Relaxed structures: HgZn3S2Se2

In HgZn3S2Se2, one S atom in 8 (next to 4 Zn) was replaced by P or Te. All runs used one cell of 32 atoms, in which the atoms and the lattice relaxed.

HgZn3S2Se2 (Pmm2), relaxed in r2SCAN (VASP):
{"group": "Pmm2", "cell": {"a": 3.966, "b": 3.991, "c": 11.436}, "sites": [["Hg", "1c", 0.5, 0, 0.8817], ["S", "1d", 0.5, 0.5, 0.0219], ["S", "1d", 0.5, 0.5, 0.4929], ["Se", "1a", 0, 0, 0.2564], ["Se", "1a", 0, 0, 0.7284], ["Zn", "1b", 0, 0.5, 0.1323], ["Zn", "1b", 0, 0.5, 0.6053], ["Zn", "1c", 0.5, 0, 0.3812]]}

HgZn3S2Se2 (Pmm2), relaxed in PBEsol (Quantum ESPRESSO):
{"group": "Pmm2", "cell": {"a": 3.94, "b": 3.966, "c": 11.338}, "sites": [["Hg", "1c", 0.5, 0, 0.8818], ["S", "1d", 0.5, 0.5, 0.021], ["S", "1d", 0.5, 0.5, 0.4931], ["Se", "1a", 0, 0, 0.2561], ["Se", "1a", 0, 0, 0.7289], ["Zn", "1b", 0, 0.5, 0.1317], ["Zn", "1b", 0, 0.5, 0.6057], ["Zn", "1c", 0.5, 0, 0.3816]]}

P substituting for S (next to 4 Zn) in HgZn3S2Se2 (Pmm2), 1 in 8, relaxed in r2SCAN (VASP):
{"group": "Fmm2", "cell": {"a": 7.986, "b": 15.842, "c": 22.901}, "sites": [["Hg", "8b", 0.25, 0.25, 0.1831], ["Hg", "8d", 0.2485, 0, 0.1853], ["P", "4a", 0, 0, 0.8783], ["S", "4a", 0, 0, 0.1143], ["S", "4a", 0, 0, 0.3788], ["S", "4a", 0, 0, 0.6151], ["S", "8c", 0, 0.2486, 0.3785], ["S", "8c", 0, 0.2492, 0.1136], ["Se", "16e", 0.2482, 0.1246, 0.497], ["Se", "16e", 0.2492, 0.1264, 0.7606], ["Zn", "8b", 0.25, 0.25, 0.4347], ["Zn", "8c", 0, 0.1235, 0.8249], ["Zn", "8c", 0, 0.124, 0.3224], ["Zn", "8c", 0, 0.1242, 0.0575], ["Zn", "8c", 0, 0.1248, 0.5595], ["Zn", "8d", 0.2454, 0, 0.9322]]}

P substituting for S (next to 4 Zn) in HgZn3S2Se2 (Pmm2), 1 in 8, relaxed in PBEsol (Quantum ESPRESSO):
{"group": "Fmm2", "cell": {"a": 7.937, "b": 15.74, "c": 22.707}, "sites": [["Hg", "8b", 0.25, 0.25, 0.3171], ["Hg", "8d", 0.2491, 0, 0.3147], ["P", "4a", 0, 0, 0.6221], ["S", "4a", 0, 0, 0.1212], ["S", "4a", 0, 0, 0.385], ["S", "4a", 0, 0, 0.8845], ["S", "8c", 0, 0.2484, 0.1215], ["S", "8c", 0, 0.2494, 0.3861], ["Se", "16e", 0.2487, 0.1244, 0.0029], ["Se", "16e", 0.249, 0.1266, 0.7397], ["Zn", "8b", 0.25, 0.25, 0.0654], ["Zn", "8c", 0, 0.1239, 0.1779], ["Zn", "8c", 0, 0.124, 0.6755], ["Zn", "8c", 0, 0.1241, 0.4417], ["Zn", "8c", 0, 0.1246, 0.9406], ["Zn", "8d", 0.2455, 0, 0.568]]}

Te substituting for S (next to 4 Zn) in HgZn3S2Se2 (Pmm2), 1 in 8, relaxed in r2SCAN (VASP):
{"group": "Fmm2", "cell": {"a": 8.053, "b": 16.004, "c": 23.023}, "sites": [["Hg", "8b", 0.25, 0.25, 0.1817], ["Hg", "8d", 0.2466, 0, 0.6847], ["S", "4a", 0, 0, 0.1153], ["S", "4a", 0, 0, 0.379], ["S", "4a", 0, 0, 0.6141], ["S", "8c", 0, 0.2461, 0.3789], ["S", "8c", 0, 0.2488, 0.1137], ["Se", "16e", 0.2458, 0.1272, 0.2587], ["Se", "16e", 0.248, 0.1266, 0.4989], ["Te", "4a", 0, 0, 0.8769], ["Zn", "8b", 0.25, 0.25, 0.4349], ["Zn", "8c", 0, 0.1232, 0.3225], ["Zn", "8c", 0, 0.1233, 0.0597], ["Zn", "8c", 0, 0.1266, 0.5602], ["Zn", "8c", 0, 0.1378, 0.8161], ["Zn", "8d", 0.2334, 0, 0.4399]]}

Te substituting for S (next to 4 Zn) in HgZn3S2Se2 (Pmm2), 1 in 8, relaxed in PBEsol (Quantum ESPRESSO):
{"group": "Fmm2", "cell": {"a": 8.001, "b": 15.896, "c": 22.836}, "sites": [["Hg", "8b", 0.25, 0.25, 0.1814], ["Hg", "8d", 0.2474, 0, 0.6846], ["S", "4a", 0, 0, 0.1156], ["S", "4a", 0, 0, 0.3786], ["S", "4a", 0, 0, 0.6148], ["S", "8c", 0, 0.246, 0.379], ["S", "8c", 0, 0.2485, 0.114], ["Se", "16e", 0.2459, 0.1273, 0.2584], ["Se", "16e", 0.2476, 0.1266, 0.499], ["Te", "4a", 0, 0, 0.8769], ["Zn", "8b", 0.25, 0.25, 0.4348], ["Zn", "8c", 0, 0.1231, 0.0595], ["Zn", "8c", 0, 0.1234, 0.3221], ["Zn", "8c", 0, 0.1264, 0.561], ["Zn", "8c", 0, 0.138, 0.816], ["Zn", "8d", 0.2321, 0, 0.4399]]}
